Relaxed structures: V3MnO8

In V3MnO8, every V atom was replaced by Cr or Ta. Each began in the structure of V3MnO8, and the atoms and the lattice relaxed within its symmetry.

V3MnO8 (Cm), spin-polarized, relaxed in r2SCAN:
{"group": "Cm", "cell": {"a": 11.776, "b": 3.707, "c": 6.499, "beta": 106.36}, "sites": [["Mn", "2a", 0.0038, 0, 0.005], ["O", "2a", 0.0765, 0.5, 0.616], ["O", "2a", 0.0828, 0, 0.3232], ["O", "2a", 0.1548, 0, 0.9471], ["O", "2a", 0.268, 0, 0.6761], ["O", "2a", 0.3397, 0.5, 0.0156], ["O", "2a", 0.3482, 0, 0.3173], ["O", "2a", 0.4475, 0.5, 0.6408], ["O", "2a", 0.47, 0, 0.9582], ["V", "2a", 0.1085, 0, 0.5827], ["V", "2a", 0.306, 0, 0.0115], ["V", "2a", 0.407, 0, 0.5831]]}

V3MnO8 (Cm), spin-polarized, relaxed in PBEsol:
{"group": "Cm", "cell": {"a": 11.736, "b": 3.698, "c": 6.423, "beta": 106.53}, "sites": [["Mn", "2a", 0.0049, 0, 0.0072], ["O", "2a", 0.0773, 0.5, 0.6179], ["O", "2a", 0.0803, 0, 0.3185], ["O", "2a", 0.1534, 0, 0.9453], ["O", "2a", 0.2688, 0, 0.6746], ["O", "2a", 0.3402, 0.5, 0.0131], ["O", "2a", 0.349, 0, 0.3151], ["O", "2a", 0.4459, 0.5, 0.6421], ["O", "2a", 0.4711, 0, 0.9576], ["V", "2a", 0.1077, 0, 0.5845], ["V", "2a", 0.3069, 0, 0.013], ["V", "2a", 0.4077, 0, 0.5876]]}

Cr3MnO8 (Cm), spin-polarized, relaxed in PBEsol:
{"group": "Cm", "cell": {"a": 11.798, "b": 3.714, "c": 6.162, "beta": 107.75}, "sites": [["Cr", "2a", 0.0944, 0.5, 0.4067], ["Cr", "2a", 0.1881, 0.5, 0.992], ["Cr", "2a", 0.3986, 0.5, 0.4014], ["Mn", "2a", 0.491, 0.5, 0.9856], ["O", "2a", 0.0255, 0.5, 0.0372], ["O", "2a", 0.057, 0, 0.3484], ["O", "2a", 0.15, 0, 0.9819], ["O", "2a", 0.1584, 0.5, 0.6913], ["O", "2a", 0.2304, 0.5, 0.3156], ["O", "2a", 0.3507, 0.5, 0.0714], ["O", "2a", 0.4106, 0.5, 0.693], ["O", "2a", 0.4323, 0, 0.399]]}

Ta3MnO8 (Cm), spin-polarized, not the ground state, relaxed in PBEsol:
{"group": "Cm", "cell": {"a": 12.397, "b": 3.962, "c": 6.788, "beta": 106.22}, "sites": [["Mn", "2a", 0.0173, 0, 0.0292], ["O", "2a", 0.0754, 0, 0.3236], ["O", "2a", 0.0856, 0.5, 0.6328], ["O", "2a", 0.1559, 0, 0.9316], ["O", "2a", 0.2671, 0, 0.6663], ["O", "2a", 0.3332, 0.5, 0.0102], ["O", "2a", 0.3556, 0, 0.3111], ["O", "2a", 0.435, 0.5, 0.6316], ["O", "2a", 0.4595, 0, 0.928], ["Ta", "2a", 0.1012, 0, 0.5969], ["Ta", "2a", 0.3146, 0, 0.0142], ["Ta", "2a", 0.4127, 0, 0.6011]]}

Ta3MnO8 (Cm), held on the lattice of V3MnO8, spin-polarized, relaxed in r2SCAN:
{"group": "Cm", "cell": {"a": 11.776, "b": 3.707, "c": 6.499, "beta": 106.34}, "sites": [["Mn", "2a", 0.4979, 0.5, 0.1002], ["O", "2a", 0.0883, 0.5, 0.5709], ["O", "2a", 0.1148, 0, 0.8719], ["O", "2a", 0.1601, 0, 0.2656], ["O", "2a", 0.274, 0, 0.6757], ["O", "2a", 0.3042, 0.5, 0.0181], ["O", "2a", 0.3711, 0, 0.3455], ["O", "2a", 0.4388, 0.5, 0.5882], ["O", "2a", 0.4509, 0, 0.9773], ["Ta", "2a", 0.1104, 0, 0.5283], ["Ta", "2a", 0.2726, 0, 0.0672], ["Ta", "2a", 0.43, 0, 0.6675]]}

Ta3MnO8 (Cm), held on the lattice of V3MnO8, spin-polarized, relaxed in PBEsol:
{"group": "Cm", "cell": {"a": 11.736, "b": 3.698, "c": 6.423, "beta": 106.53}, "sites": [["Mn", "2a", 0.4928, 0.5, 0.0952], ["O", "2a", 0.0927, 0.5, 0.5753], ["O", "2a", 0.1117, 0, 0.8682], ["O", "2a", 0.156, 0, 0.2573], ["O", "2a", 0.2755, 0, 0.6847], ["O", "2a", 0.3073, 0.5, 0.0153], ["O", "2a", 0.3671, 0, 0.3481], ["O", "2a", 0.4376, 0.5, 0.5758], ["O", "2a", 0.4572, 0, 0.9955], ["Ta", "2a", 0.1093, 0, 0.5242], ["Ta", "2a", 0.2722, 0, 0.0635], ["Ta", "2a", 0.4336, 0, 0.6732]]}
